Relaxed structures: GaAlN2

In GaAlN2, every N atom was replaced by P, As, Sb or Bi. Each began in the structure of GaAlN2, and the atoms and the lattice relaxed within its symmetry.

GaAlP2 (Cm), relaxed in PBE:
{"group": "Cm", "cell": {"a": 20.178, "b": 3.887, "c": 6.39, "beta": 90.0}, "sites": [["Al", "2a", 0.111, 0, 0.5003], ["Al", "2a", 0.3891, 0.5, 0.9999], ["Al", "2a", 0.4443, 0, 0.5002], ["Ga", "2a", 0.0556, 0.5, 0.9993], ["Ga", "2a", 0.2222, 0, 0.9992], ["Ga", "2a", 0.2777, 0.5, 0.4993], ["P", "2a", 0.0555, 0.5, 0.6245], ["P", "2a", 0.1111, 0, 0.126], ["P", "2a", 0.2221, 0, 0.6247], ["P", "2a", 0.278, 0.5, 0.1247], ["P", "2a", 0.389, 0.5, 0.6258], ["P", "2a", 0.4443, 0, 0.126]]}

GaAlAs2 (Cm), relaxed in PBE:
{"group": "Cm", "cell": {"a": 21.007, "b": 4.05, "c": 6.658, "beta": 90.0}, "sites": [["Al", "2a", 0.1109, 0, 0.5005], ["Al", "2a", 0.3892, 0.5, 0.9994], ["Al", "2a", 0.4443, 0, 0.4999], ["As", "2a", 0.0555, 0.5, 0.6242], ["As", "2a", 0.111, 0, 0.1264], ["As", "2a", 0.222, 0, 0.6247], ["As", "2a", 0.2781, 0.5, 0.1247], ["As", "2a", 0.3893, 0.5, 0.6259], ["As", "2a", 0.444, 0, 0.1261], ["Ga", "2a", 0.0555, 0.5, 0.9991], ["Ga", "2a", 0.2222, 0, 0.9994], ["Ga", "2a", 0.2779, 0.5, 0.4996]]}

GaAlSb2 (Cm), relaxed in PBE:
{"group": "Cm", "cell": {"a": 22.759, "b": 4.39, "c": 7.22, "beta": 90.01}, "sites": [["Al", "2a", 0.0557, 0.5, 0.5005], ["Al", "2a", 0.111, 0, 0.0007], ["Al", "2a", 0.3889, 0.5, 0.4998], ["Ga", "2a", 0.2223, 0, 0.5004], ["Ga", "2a", 0.2778, 0.5, 0.0004], ["Ga", "2a", 0.4442, 0, 0.0008], ["Sb", "2a", 0.0555, 0.5, 0.8746], ["Sb", "2a", 0.1112, 0, 0.3748], ["Sb", "2a", 0.2224, 0, 0.8744], ["Sb", "2a", 0.2776, 0.5, 0.3745], ["Sb", "2a", 0.3889, 0.5, 0.8747], ["Sb", "2a", 0.4444, 0, 0.3745]]}
